Relaxed structures: Pb3CdSTe3

In Pb3CdSTe3, every Cd atom was replaced by Zn, Sn or Hg. Each began in the structure of Pb3CdSTe3, and the atoms and the lattice relaxed within its symmetry.

Pb3CdSTe3 (R3m), relaxed in r2SCAN:
{"group": "R3m", "cell": {"a": 4.443, "c": 43.393}, "sites": [["Cd", "3a", 0, 0, 0.8771], ["Pb", "3a", 0, 0, 0.1259], ["Pb", "3a", 0, 0, 0.3687], ["Pb", "3a", 0, 0, 0.6283], ["S", "3a", 0, 0, 0.9984], ["Te", "3a", 0, 0, 0.2488], ["Te", "3a", 0, 0, 0.5053], ["Te", "3a", 0, 0, 0.7475]]}

Pb3CdSTe3 (R3m), relaxed in PBE0:
{"group": "R3m", "cell": {"a": 4.434, "c": 43.324}, "sites": [["Cd", "3a", 0, 0, 0.123], ["Pb", "3a", 0, 0, 0.3717], ["Pb", "3a", 0, 0, 0.6312], ["Pb", "3a", 0, 0, 0.874], ["S", "3a", 0, 0, 0.0016], ["Te", "3a", 0, 0, 0.2524], ["Te", "3a", 0, 0, 0.4947], ["Te", "3a", 0, 0, 0.7514]]}

Pb3ZnSTe3 (R3m), unstable to distortion according to a learned potential, relaxed in r2SCAN:
{"group": "R3m", "cell": {"a": 4.362, "c": 43.235}, "sites": [["Pb", "3a", 0, 0, 0.3734], ["Pb", "3a", 0, 0, 0.6311], ["Pb", "3a", 0, 0, 0.872], ["S", "3a", 0, 0, 0.0027], ["Te", "3a", 0, 0, 0.2517], ["Te", "3a", 0, 0, 0.4916], ["Te", "3a", 0, 0, 0.7547], ["Zn", "3a", 0, 0, 0.1227]]}

Pb3ZnSTe3 (R3m), unstable to distortion according to a learned potential, relaxed in PBE0 (doubtful: this method may have relaxed the cell to another structure than the given one):
{"group": "R3m", "cell": {"a": 4.354, "c": 45.075}, "sites": [["Pb", "3a", 0, 0, 0.3704], ["Pb", "3a", 0, 0, 0.6273], ["Pb", "3a", 0, 0, 0.8691], ["S", "3a", 0, 0, 0.0074], ["Te", "3a", 0, 0, 0.2549], ["Te", "3a", 0, 0, 0.4965], ["Te", "3a", 0, 0, 0.7592], ["Zn", "3a", 0, 0, 0.1151]]}

Pb3ZnSTe3 (R3m), unstable to distortion according to a learned potential, relaxed in HSE06 (doubtful: this method may have relaxed the cell to another structure than the given one):
{"group": "R3m", "cell": {"a": 4.356, "c": 44.635}, "sites": [["Pb", "3a", 0, 0, 0.1305], ["Pb", "3a", 0, 0, 0.3722], ["Pb", "3a", 0, 0, 0.6294], ["S", "3a", 0, 0, 0.9931], ["Te", "3a", 0, 0, 0.2413], ["Te", "3a", 0, 0, 0.504], ["Te", "3a", 0, 0, 0.7455], ["Zn", "3a", 0, 0, 0.884]]}

Pb3SnSTe3 (R3m), relaxed in PBEsol:
{"group": "R3m", "cell": {"a": 4.432, "c": 43.373}, "sites": [["Pb", "3a", 0, 0, 0.1241], ["Pb", "3a", 0, 0, 0.3686], ["Pb", "3a", 0, 0, 0.6305], ["S", "3a", 0, 0, 0.9993], ["Sn", "3a", 0, 0, 0.8772], ["Te", "3a", 0, 0, 0.2521], ["Te", "3a", 0, 0, 0.5019], ["Te", "3a", 0, 0, 0.7463]]}

Pb3SnSTe3 (R3m), relaxed in PBE0 (doubtful: this method may have relaxed the cell to another structure than the given one):
{"group": "R3m", "cell": {"a": 4.477, "c": 44.292}, "sites": [["Pb", "3a", 0, 0, 0.1259], ["Pb", "3a", 0, 0, 0.3707], ["Pb", "3a", 0, 0, 0.6317], ["S", "3a", 0, 0, 0.9972], ["Sn", "3a", 0, 0, 0.8784], ["Te", "3a", 0, 0, 0.2504], ["Te", "3a", 0, 0, 0.5004], ["Te", "3a", 0, 0, 0.7452]]}

Pb3HgSTe3 (R3m), unstable to distortion according to a learned potential, relaxed in r2SCAN:
{"group": "R3m", "cell": {"a": 4.453, "c": 43.329}, "sites": [["Hg", "3a", 0, 0, 0.1228], ["Pb", "3a", 0, 0, 0.3715], ["Pb", "3a", 0, 0, 0.6313], ["Pb", "3a", 0, 0, 0.874], ["S", "3a", 0, 0, 0.0015], ["Te", "3a", 0, 0, 0.2527], ["Te", "3a", 0, 0, 0.4955], ["Te", "3a", 0, 0, 0.7506]]}

Pb3HgSTe3 (R3m), unstable to distortion according to a learned potential, relaxed in PBE0:
{"group": "R3m", "cell": {"a": 4.442, "c": 43.24}, "sites": [["Hg", "3a", 0, 0, 0.8773], ["Pb", "3a", 0, 0, 0.1262], ["Pb", "3a", 0, 0, 0.369], ["Pb", "3a", 0, 0, 0.6285], ["S", "3a", 0, 0, 0.9982], ["Te", "3a", 0, 0, 0.2487], ["Te", "3a", 0, 0, 0.5047], ["Te", "3a", 0, 0, 0.7474]]}

Pb3ZnSTe3 (R3m), held on the lattice of Pb3CdSTe3, relaxed in r2SCAN:
{"group": "R3m", "cell": {"a": 4.443, "c": 43.392}, "sites": [["Pb", "3a", 0, 0, 0.3707], ["Pb", "3a", 0, 0, 0.6286], ["Pb", "3a", 0, 0, 0.8699], ["S", "3a", 0, 0, 0.0066], ["Te", "3a", 0, 0, 0.2546], ["Te", "3a", 0, 0, 0.4956], ["Te", "3a", 0, 0, 0.758], ["Zn", "3a", 0, 0, 0.1161]]}

Pb3ZnSTe3 (R3m), held on the lattice of Pb3CdSTe3, relaxed in PBE0:
{"group": "R3m", "cell": {"a": 4.434, "c": 43.326}, "sites": [["Pb", "3a", 0, 0, 0.3706], ["Pb", "3a", 0, 0, 0.6282], ["Pb", "3a", 0, 0, 0.8697], ["S", "3a", 0, 0, 0.0068], ["Te", "3a", 0, 0, 0.2546], ["Te", "3a", 0, 0, 0.4959], ["Te", "3a", 0, 0, 0.7583], ["Zn", "3a", 0, 0, 0.1159]]}

Pb3ZnSTe3 (R3m), held on the lattice of Pb3CdSTe3, relaxed in HSE06:
{"group": "R3m", "cell": {"a": 4.434, "c": 43.307}, "sites": [["Pb", "3a", 0, 0, 0.3707], ["Pb", "3a", 0, 0, 0.6284], ["Pb", "3a", 0, 0, 0.8699], ["S", "3a", 0, 0, 0.0065], ["Te", "3a", 0, 0, 0.2544], ["Te", "3a", 0, 0, 0.4957], ["Te", "3a", 0, 0, 0.758], ["Zn", "3a", 0, 0, 0.1164]]}
